Relaxed structures: SnGeSi6

In SnGeSi6, one Ge atom in 4 was replaced by C or In. All runs used one cell of 32 atoms, in which the atoms and the lattice relaxed.

SnGeSi6 (Amm2), relaxed in r2SCAN (our DFT code):
{"group": "Amm2", "cell": {"a": 3.96, "b": 7.944, "c": 11.234}, "sites": [["Ge", "2b", 0.5, 0, 0.7491], ["Si", "2a", 0, 0, 0.3884], ["Si", "2a", 0, 0, 0.8767], ["Si", "4d", 0, 0.2498, 0.5001], ["Si", "4e", 0.5, 0.2408, 0.6178], ["Sn", "2b", 0.5, 0, 0.25]]}

SnGeSi6 (Amm2), relaxed in PBEsol (our DFT code):
{"group": "Amm2", "cell": {"a": 3.952, "b": 7.931, "c": 11.199}, "sites": [["Ge", "2b", 0.5, 0, 0.7491], ["Si", "2a", 0, 0, 0.3888], ["Si", "2a", 0, 0, 0.8768], ["Si", "4d", 0, 0.2497, 0], ["Si", "4e", 0.5, 0.2409, 0.6176], ["Sn", "2b", 0.5, 0, 0.25]]}

SnGeSi6 (Amm2), relaxed in SOGGA (VASP):
{"group": "Amm2", "cell": {"a": 3.939, "b": 7.909, "c": 11.163}, "sites": [["Ge", "2b", 0.5, 0, 0.7491], ["Si", "2a", 0, 0, 0.3891], ["Si", "2a", 0, 0, 0.8766], ["Si", "4d", 0, 0.2493, 0], ["Si", "4e", 0.5, 0.2407, 0.6176], ["Sn", "2b", 0.5, 0, 0.2499]]}

SnGeSi6 (Amm2), relaxed in r2SCAN+rVV10 (our DFT code):
{"group": "Amm2", "cell": {"a": 3.951, "b": 7.927, "c": 11.208}, "sites": [["Ge", "2b", 0.5, 0, 0.7492], ["Si", "2a", 0, 0, 0.3885], ["Si", "2a", 0, 0, 0.8767], ["Si", "4d", 0, 0.25, 0], ["Si", "4e", 0.5, 0.2408, 0.6178], ["Sn", "2b", 0.5, 0, 0.25]]}

SnGeSi6 (Amm2), relaxed in HISS (our DFT code):
{"group": "Amm2", "cell": {"a": 3.943, "b": 7.895, "c": 11.191}, "sites": [["Ge", "2b", 0.5, 0, 0.7493], ["Si", "2a", 0, 0, 0.3878], ["Si", "2a", 0, 0, 0.8766], ["Si", "4d", 0, 0.2498, 0.5001], ["Si", "4e", 0.5, 0.241, 0.6181], ["Sn", "2b", 0.5, 0, 0.25]]}

SnGeSi6 (Amm2), relaxed in HSE06 (our DFT code):
{"group": "Amm2", "cell": {"a": 3.959, "b": 7.929, "c": 11.24}, "sites": [["Ge", "2b", 0.5, 0, 0.7493], ["Si", "2a", 0, 0, 0.3881], ["Si", "2a", 0, 0, 0.8769], ["Si", "4d", 0, 0.2499, 0.5001], ["Si", "4e", 0.5, 0.241, 0.6178], ["Sn", "2b", 0.5, 0, 0.25]]}

SnGeSi6 (Amm2), relaxed in LDA (CP2K):
{"group": "Amm2", "cell": {"a": 3.915, "b": 7.852, "c": 11.081}, "sites": [["Ge", "2b", 0.5, 0, 0.7492], ["Si", "2a", 0, 0, 0.3877], ["Si", "2a", 0, 0, 0.8766], ["Si", "4d", 0, 0.2499, 0], ["Si", "4e", 0.5, 0.2413, 0.6182], ["Sn", "2b", 0.5, 0, 0.2501]]}

C substituting for Ge in SnGeSi6 (Amm2), 1 in 4, relaxed in r2SCAN (our DFT code):
{"group": "Imm2", "cell": {"a": 7.862, "b": 15.617, "c": 11.061}, "sites": [["C", "2a", 0, 0, 0.2511], ["Ge", "2b", 0, 0.5, 0.2486], ["Ge", "4d", 0, 0.2495, 0.2516], ["Si", "4c", 0.2062, 0, 0.361], ["Si", "4c", 0.2402, 0.5, 0.3827], ["Si", "4d", 0, 0.1071, 0.1452], ["Si", "4d", 0, 0.1253, 0.6103], ["Si", "4d", 0, 0.3763, 0.6131], ["Si", "4d", 0, 0.3768, 0.1127], ["Si", "8e", 0.2423, 0.1226, 0.4908], ["Si", "8e", 0.2426, 0.2539, 0.3857], ["Si", "8e", 0.2444, 0.121, 0.0085], ["Sn", "2a", 0, 0, 0.7502], ["Sn", "2b", 0, 0.5, 0.7548], ["Sn", "4d", 0, 0.2499, 0.7509]]}

C substituting for Ge in SnGeSi6 (Amm2), 1 in 4, relaxed in PBEsol (our DFT code):
{"group": "Imm2", "cell": {"a": 7.849, "b": 15.564, "c": 11.023}, "sites": [["C", "2a", 0, 0, 0.2511], ["Ge", "2b", 0, 0.5, 0.2484], ["Ge", "4d", 0, 0.2498, 0.2511], ["Si", "4c", 0.2045, 0, 0.3603], ["Si", "4c", 0.2403, 0.5, 0.3829], ["Si", "4d", 0, 0.1066, 0.1466], ["Si", "4d", 0, 0.1255, 0.6097], ["Si", "4d", 0, 0.3768, 0.6125], ["Si", "4d", 0, 0.377, 0.1116], ["Si", "8e", 0.2425, 0.1223, 0.4901], ["Si", "8e", 0.2425, 0.2543, 0.386], ["Si", "8e", 0.2429, 0.1208, 0.0094], ["Sn", "2a", 0, 0, 0.7502], ["Sn", "2b", 0, 0.5, 0.7567], ["Sn", "4d", 0, 0.2502, 0.7513]]}

C substituting for Ge in SnGeSi6 (Amm2), 1 in 4, relaxed in SOGGA (VASP):
{"group": "Imm2", "cell": {"a": 7.83, "b": 15.51, "c": 10.982}, "sites": [["C", "2a", 0, 0, 0.251], ["Ge", "2b", 0, 0.5, 0.2483], ["Ge", "4d", 0, 0.25, 0.2509], ["Si", "4c", 0.2039, 0, 0.3602], ["Si", "4c", 0.2402, 0.5, 0.3828], ["Si", "4d", 0, 0.1066, 0.147], ["Si", "4d", 0, 0.1257, 0.6095], ["Si", "4d", 0, 0.377, 0.1112], ["Si", "4d", 0, 0.377, 0.6123], ["Si", "8e", 0.2422, 0.1208, 0.0097], ["Si", "8e", 0.2423, 0.2545, 0.386], ["Si", "8e", 0.2426, 0.1222, 0.4898], ["Sn", "2a", 0, 0, 0.7502], ["Sn", "2b", 0, 0.5, 0.7576], ["Sn", "4d", 0, 0.2504, 0.7514]]}

C substituting for Ge in SnGeSi6 (Amm2), 1 in 4, relaxed in r2SCAN+rVV10 (our DFT code):
{"group": "Imm2", "cell": {"a": 7.846, "b": 15.58, "c": 11.036}, "sites": [["C", "2a", 0, 0, 0.251], ["Ge", "2b", 0, 0.5, 0.2485], ["Ge", "4d", 0, 0.2496, 0.2514], ["Si", "4c", 0.2059, 0, 0.3609], ["Si", "4c", 0.2402, 0.5, 0.3827], ["Si", "4d", 0, 0.1071, 0.1454], ["Si", "4d", 0, 0.1253, 0.6103], ["Si", "4d", 0, 0.3764, 0.613], ["Si", "4d", 0, 0.3768, 0.1125], ["Si", "8e", 0.2424, 0.1225, 0.4907], ["Si", "8e", 0.2426, 0.2539, 0.3857], ["Si", "8e", 0.244, 0.121, 0.0087], ["Sn", "2a", 0, 0, 0.7502], ["Sn", "2b", 0, 0.5, 0.7552], ["Sn", "4d", 0, 0.2499, 0.751]]}

C substituting for Ge in SnGeSi6 (Amm2), 1 in 4, relaxed in HISS (our DFT code):
{"group": "Imm2", "cell": {"a": 7.811, "b": 15.562, "c": 11.011}, "sites": [["C", "2a", 0, 0, 0.2509], ["Ge", "2b", 0, 0.5, 0.2484], ["Ge", "4d", 0, 0.2495, 0.2514], ["Si", "4c", 0.2061, 0, 0.3607], ["Si", "4c", 0.2405, 0.5, 0.3825], ["Si", "4d", 0, 0.107, 0.1456], ["Si", "4d", 0, 0.1253, 0.6113], ["Si", "4d", 0, 0.3762, 0.6138], ["Si", "4d", 0, 0.3767, 0.1129], ["Si", "8e", 0.2419, 0.1227, 0.4907], ["Si", "8e", 0.2428, 0.2538, 0.3855], ["Si", "8e", 0.2444, 0.1209, 0.0084], ["Sn", "2a", 0, 0, 0.75], ["Sn", "2b", 0, 0.5, 0.7541], ["Sn", "4d", 0, 0.2499, 0.7507]]}

C substituting for Ge in SnGeSi6 (Amm2), 1 in 4, relaxed in HSE06 (our DFT code):
{"group": "Imm2", "cell": {"a": 7.84, "b": 15.615, "c": 11.057}, "sites": [["C", "2a", 0, 0, 0.2508], ["Ge", "2b", 0, 0.5, 0.2484], ["Ge", "4d", 0, 0.2496, 0.2514], ["Si", "4c", 0.2055, 0, 0.3606], ["Si", "4c", 0.2405, 0.5, 0.3828], ["Si", "4d", 0, 0.1068, 0.1458], ["Si", "4d", 0, 0.1253, 0.6109], ["Si", "4d", 0, 0.3763, 0.6136], ["Si", "4d", 0, 0.3768, 0.1123], ["Si", "8e", 0.2418, 0.1226, 0.4905], ["Si", "8e", 0.2429, 0.254, 0.3858], ["Si", "8e", 0.2441, 0.1209, 0.0087], ["Sn", "2a", 0, 0, 0.75], ["Sn", "2b", 0, 0.5, 0.7546], ["Sn", "4d", 0, 0.2499, 0.7508]]}

C substituting for Ge in SnGeSi6 (Amm2), 1 in 4, relaxed in LDA (CP2K):
{"group": "Imm2", "cell": {"a": 7.77, "b": 15.428, "c": 10.914}, "sites": [["C", "2a", 0, 0, 0.2511], ["Ge", "2b", 0, 0.5, 0.2485], ["Ge", "4d", 0, 0.2496, 0.2513], ["Si", "4c", 0.2059, 0, 0.3605], ["Si", "4c", 0.2407, 0.5, 0.3823], ["Si", "4d", 0, 0.1068, 0.146], ["Si", "4d", 0, 0.1254, 0.6111], ["Si", "4d", 0, 0.3765, 0.6134], ["Si", "4d", 0, 0.3769, 0.1123], ["Si", "8e", 0.2423, 0.1224, 0.4906], ["Si", "8e", 0.2431, 0.254, 0.3853], ["Si", "8e", 0.2434, 0.1209, 0.009], ["Sn", "2a", 0, 0, 0.7502], ["Sn", "2b", 0, 0.5, 0.755], ["Sn", "4d", 0, 0.2501, 0.751]]}

In substituting for Ge in SnGeSi6 (Amm2), 1 in 4, relaxed in r2SCAN (our DFT code):
{"group": "Imm2", "cell": {"a": 7.906, "b": 15.932, "c": 11.37}, "sites": [["Ge", "2b", 0, 0.5, 0.2509], ["Ge", "4d", 0, 0.2484, 0.2488], ["In", "2a", 0, 0, 0.2442], ["Si", "4c", 0.24, 0.5, 0.3824], ["Si", "4c", 0.249, 0, 0.3939], ["Si", "4d", 0, 0.1252, 0.6134], ["Si", "4d", 0, 0.1311, 0.1132], ["Si", "4d", 0, 0.3738, 0.1292], ["Si", "4d", 0, 0.3744, 0.6105], ["Si", "8e", 0.2382, 0.2479, 0.3806], ["Si", "8e", 0.2464, 0.3741, 0.004], ["Si", "8e", 0.2487, 0.3728, 0.4958], ["Sn", "2a", 0, 0, 0.7505], ["Sn", "2b", 0, 0.5, 0.7489], ["Sn", "4d", 0, 0.2506, 0.7505]]}

In substituting for Ge in SnGeSi6 (Amm2), 1 in 4, relaxed in PBEsol (our DFT code):
{"group": "Imm2", "cell": {"a": 7.885, "b": 15.889, "c": 11.342}, "sites": [["Ge", "2b", 0, 0.5, 0.2507], ["Ge", "4d", 0, 0.2481, 0.2487], ["In", "2a", 0, 0, 0.2442], ["Si", "4c", 0.2398, 0.5, 0.3826], ["Si", "4c", 0.2484, 0, 0.3939], ["Si", "4d", 0, 0.1252, 0.613], ["Si", "4d", 0, 0.1308, 0.113], ["Si", "4d", 0, 0.3737, 0.1294], ["Si", "4d", 0, 0.3744, 0.6104], ["Si", "8e", 0.238, 0.2478, 0.3808], ["Si", "8e", 0.2458, 0.374, 0.0041], ["Si", "8e", 0.2488, 0.3728, 0.4956], ["Sn", "2a", 0, 0, 0.7505], ["Sn", "2b", 0, 0.5, 0.7491], ["Sn", "4d", 0, 0.2505, 0.7506]]}

In substituting for Ge in SnGeSi6 (Amm2), 1 in 4, relaxed in SOGGA (VASP):
{"group": "Imm2", "cell": {"a": 7.86, "b": 15.842, "c": 11.307}, "sites": [["Ge", "2b", 0, 0.5, 0.2507], ["Ge", "4d", 0, 0.2479, 0.2486], ["In", "2a", 0, 0, 0.2441], ["Si", "4c", 0.2396, 0.5, 0.3827], ["Si", "4c", 0.2484, 0, 0.3941], ["Si", "4d", 0, 0.1252, 0.6128], ["Si", "4d", 0, 0.1309, 0.1128], ["Si", "4d", 0, 0.3736, 0.1298], ["Si", "4d", 0, 0.3745, 0.6104], ["Si", "8e", 0.2378, 0.2477, 0.3808], ["Si", "8e", 0.2453, 0.3739, 0.0042], ["Si", "8e", 0.2489, 0.3728, 0.4955], ["Sn", "2a", 0, 0, 0.7505], ["Sn", "2b", 0, 0.5, 0.7492], ["Sn", "4d", 0, 0.2505, 0.7507]]}

In substituting for Ge in SnGeSi6 (Amm2), 1 in 4, relaxed in r2SCAN+rVV10 (our DFT code):
{"group": "Imm2", "cell": {"a": 7.887, "b": 15.895, "c": 11.345}, "sites": [["Ge", "2b", 0, 0.5, 0.2509], ["Ge", "4d", 0, 0.2483, 0.2488], ["In", "2a", 0, 0, 0.2442], ["Si", "4c", 0.2399, 0.5, 0.3825], ["Si", "4c", 0.249, 0, 0.3939], ["Si", "4d", 0, 0.1252, 0.6133], ["Si", "4d", 0, 0.131, 0.1132], ["Si", "4d", 0, 0.3737, 0.1294], ["Si", "4d", 0, 0.3744, 0.6105], ["Si", "8e", 0.2381, 0.2478, 0.3806], ["Si", "8e", 0.2462, 0.374, 0.004], ["Si", "8e", 0.2487, 0.3728, 0.4957], ["Sn", "2a", 0, 0, 0.7505], ["Sn", "2b", 0, 0.5, 0.7489], ["Sn", "4d", 0, 0.2506, 0.7506]]}

In substituting for Ge in SnGeSi6 (Amm2), 1 in 4, relaxed in HSE06 (our DFT code):
{"group": "Imm2", "cell": {"a": 7.883, "b": 15.927, "c": 11.39}, "sites": [["Ge", "2b", 0, 0.5, 0.251], ["Ge", "4d", 0, 0.2482, 0.2488], ["In", "2a", 0, 0, 0.2432], ["Si", "4c", 0.2402, 0.5, 0.3824], ["Si", "4c", 0.2495, 0, 0.3951], ["Si", "4d", 0, 0.1252, 0.6139], ["Si", "4d", 0, 0.1312, 0.1128], ["Si", "4d", 0, 0.3738, 0.1294], ["Si", "4d", 0, 0.3741, 0.6105], ["Si", "8e", 0.2385, 0.2478, 0.3807], ["Si", "8e", 0.2463, 0.3738, 0.0042], ["Si", "8e", 0.2486, 0.3728, 0.4954], ["Sn", "2a", 0, 0, 0.7503], ["Sn", "2b", 0, 0.5, 0.7477], ["Sn", "4d", 0, 0.2506, 0.7504]]}

In substituting for Ge in SnGeSi6 (Amm2), 1 in 4, relaxed in LDA (CP2K):
{"group": "Imm2", "cell": {"a": 7.811, "b": 15.753, "c": 11.217}, "sites": [["Ge", "2b", 0, 0.5, 0.2508], ["Ge", "4d", 0, 0.2482, 0.2487], ["In", "2a", 0, 0, 0.2441], ["Si", "4c", 0.2403, 0.5, 0.382], ["Si", "4c", 0.2495, 0, 0.3935], ["Si", "4d", 0, 0.1252, 0.6142], ["Si", "4d", 0, 0.1311, 0.1132], ["Si", "4d", 0, 0.3737, 0.1296], ["Si", "4d", 0, 0.3744, 0.6115], ["Si", "8e", 0.2386, 0.2478, 0.3801], ["Si", "8e", 0.246, 0.3739, 0.0041], ["Si", "8e", 0.2486, 0.3728, 0.4957], ["Sn", "2a", 0, 0, 0.7504], ["Sn", "2b", 0, 0.5, 0.7487], ["Sn", "4d", 0, 0.2506, 0.7505]]}
